Relaxed structures: ZnSe2O5

In ZnSe2O5, every Se atom was replaced by S or Te. Each began in the structure of ZnSe2O5, and the atoms and the lattice relaxed within its symmetry.

ZnS2O5 (Pbcn), relaxed in PBEsol:
{"group": "Pbcn", "cell": {"a": 6.426, "b": 10.101, "c": 6.146}, "sites": [["O", "4c", 0, 0.4274, 0.25], ["O", "8d", 0.1691, 0.0656, 0.5514], ["O", "8d", 0.195, 0.2176, 0.1533], ["S", "8d", 0.1339, 0.3467, 0.0506], ["Zn", "4c", 0, 0.0625, 0.25]]}

ZnS2O5 (Pbcn), held on the lattice of ZnSe2O5, relaxed in PBEsol:
{"group": "Pbcn", "cell": {"a": 6.805, "b": 10.437, "c": 6.014}, "sites": [["O", "4c", 0, 0.4273, 0.25], ["O", "8d", 0.1705, 0.0665, 0.5621], ["O", "8d", 0.1866, 0.223, 0.1549], ["S", "8d", 0.1393, 0.3508, 0.0519], ["Zn", "4c", 0, 0.071, 0.25]]}
